Crystal record: Ru2CuAl3 (P3m1)

Ru2CuAl3 was modelled from Ag2CuAl3 (P3m1; itself made from Ag by substitution) by replacing Ag by Ru.

We optimised the atoms and lattice with plane-wave r2SCAN in our DFT code, keeping the symmetry. For comparison we relaxed it with the hybrid HSE06 (our DFT code).

Computing times, on virtual CPUs of a shared AMD EPYC server
Method | k-points | One run
r2SCAN (our DFT code) | 14×14×3 | 32 s on 1 CPU
r2SCAN+D3(BJ)-ATM+SOC (our DFT code) | 14×14×3 | 78 s on 1 CPU
rMS-RPBEl (VASP) | 14×14×3 | not given
HSE06 (our DFT code) | 11×11×3 | 42 s on 4 CPUs
PBEsol+DMFT (w2dynamics) | 22×22×4 | not given
One run is the wall time to compute the 6-atom cell from scratch, at fixed geometry with those k-points, plus any analysis of its bands, orbitals and charges, which differs between methods. DMFT's k-points and times are for primitive cells, which can have fewer atoms, and one run covers its bands and all the iterations of its loop.

The plasma energy is the unscreened one, from the bands' slopes on the Fermi surface, which was sampled on a fine grid of its own, and not on the k-mesh. It is not the plasmon's energy, which is shifted by transitions between bands. Among metals that have been measured, Drude fits to optical data mostly come within 10% of such values for simple and noble metals. They are up to about 40% lower for transition metals and their compounds, and lower still for strongly correlated ones. The mean over directions is a root mean square, and can be far from the value in any one direction: here the values in the basal plane and along c differ by a factor of up to 3.7. The resistivity is only the part that phonons cause in a perfect, ordered crystal, by the Boltzmann equation with harmonic phonons and no thermal expansion. In tests, half of 74 compounds measured 1.1 to 2 times r2SCAN's value, or 1.2 to 2.1 times PBEsol's, in part from their defects. A quarter measured more, carbides often several times as much, and a few about a third less than was computed. The mean over directions is the inverse of the mean conductivity, and is near a polycrystal's value. HSE06 tends to make a metal's bands too wide and its moments too large, so a GGA is often nearer to measurement.

Property | Method and value
Formation energy (eV/atom) | r2SCAN gives −0.162, HSE06 gives −0.168
Volume per atom (Å³) | r2SCAN gives 13.94, HSE06 gives 13.97
Resistivity from phonons at 300 K (mean over directions), in μΩ cm | r2SCAN gives 50.7
Drude plasma energy (mean over directions), in eV | r2SCAN gives 3.46

It has no band gap in r2SCAN, and the states at the Fermi level are mainly Ru d. It has none in HSE06 either. Dynamical mean-field theory (PBEsol+DMFT in w2dynamics; U = 4.7 eV and J = 0.62 eV on Ru d) describes the paramagnet at 600 K. Such results depend on U and J. The paramagnet is a Fermi liquid. It has a mass enhancement of 1.2 and no large unscreened d moment.

At 0 K, r2SCAN finds no imaginary vibration in a supercell of 300 atoms.

The crystal is trigonal (P3m1). Its primitive cell in extended XYZ format, in Å:
6
Lattice="2.7746 0 0 -1.3873 2.4029 0 0 0 12.5431" pbc="T T T"
Al 0 0 12.423
Al 0 1.602 2.185
Al 0 1.602 8.361
Cu 1.387 0.801 10.419
Ru 1.387 0.801 4.219
Ru 0 0 6.294